Relaxed structures: Al3B3N5P

In Al3B3N5P, every P atom was replaced by As or Sb. Each began in the structure of Al3B3N5P, and the atoms and the lattice relaxed within its symmetry.

Al3B3N5P (P3m1), unstable to distortion according to a learned potential, relaxed in rev-vdW-DF2 (VASP):
{"group": "P3m1", "cell": {"a": 2.981, "c": 20.679}, "sites": [["Al", "1a", 0, 0, 0.0743], ["Al", "1a", 0, 0, 0.2501], ["Al", "1a", 0, 0, 0.4271], ["B", "1a", 0, 0, 0.5955], ["B", "1a", 0, 0, 0.7489], ["B", "1a", 0, 0, 0.9079], ["N", "1b", "1/3", "2/3", 0.2507], ["N", "1b", "1/3", "2/3", 0.908], ["N", "1c", "2/3", "1/3", 0.0749], ["N", "1c", "2/3", "1/3", 0.4269], ["N", "1c", "2/3", "1/3", 0.7493], ["P", "1b", "1/3", "2/3", 0.5864]]}

Al3B3N5As (P3m1), unstable to distortion according to a learned potential, relaxed in rev-vdW-DF2 (VASP):
{"group": "P3m1", "cell": {"a": 2.971, "c": 20.233}, "sites": [["Al", "1a", 0, 0, 0.0671], ["Al", "1a", 0, 0, 0.2471], ["Al", "1a", 0, 0, 0.427], ["As", "1b", "1/3", "2/3", 0.5903], ["B", "1a", 0, 0, 0.6457], ["B", "1a", 0, 0, 0.7368], ["B", "1a", 0, 0, 0.8977], ["N", "1b", "1/3", "2/3", 0.2482], ["N", "1b", "1/3", "2/3", 0.8981], ["N", "1c", "2/3", "1/3", 0.0682], ["N", "1c", "2/3", "1/3", 0.4259], ["N", "1c", "2/3", "1/3", 0.7478]]}

Al3B3N5Sb (P3m1), unstable to distortion according to a learned potential, relaxed in rev-vdW-DF2 (VASP):
{"group": "P3m1", "cell": {"a": 2.993, "c": 20.712}, "sites": [["Al", "1a", 0, 0, 0.064], ["Al", "1a", 0, 0, 0.2387], ["Al", "1a", 0, 0, 0.4134], ["B", "1a", 0, 0, 0.664], ["B", "1a", 0, 0, 0.7468], ["B", "1a", 0, 0, 0.9006], ["N", "1b", "1/3", "2/3", 0.2416], ["N", "1b", "1/3", "2/3", 0.9013], ["N", "1c", "2/3", "1/3", 0.0668], ["N", "1c", "2/3", "1/3", 0.4159], ["N", "1c", "2/3", "1/3", 0.7592], ["Sb", "1b", "1/3", "2/3", 0.5878]]}

Al3B3N5As (P3m1), held on the lattice of Al3B3N5P, relaxed in rev-vdW-DF2 (VASP):
{"group": "P3m1", "cell": {"a": 2.981, "c": 20.696}, "sites": [["Al", "1a", 0, 0, 0.0667], ["Al", "1a", 0, 0, 0.2478], ["Al", "1a", 0, 0, 0.4294], ["As", "1b", "1/3", "2/3", 0.592], ["B", "1a", 0, 0, 0.646], ["B", "1a", 0, 0, 0.7352], ["B", "1a", 0, 0, 0.896], ["N", "1b", "1/3", "2/3", 0.2487], ["N", "1b", "1/3", "2/3", 0.8963], ["N", "1c", "2/3", "1/3", 0.0676], ["N", "1c", "2/3", "1/3", 0.4285], ["N", "1c", "2/3", "1/3", 0.746]]}
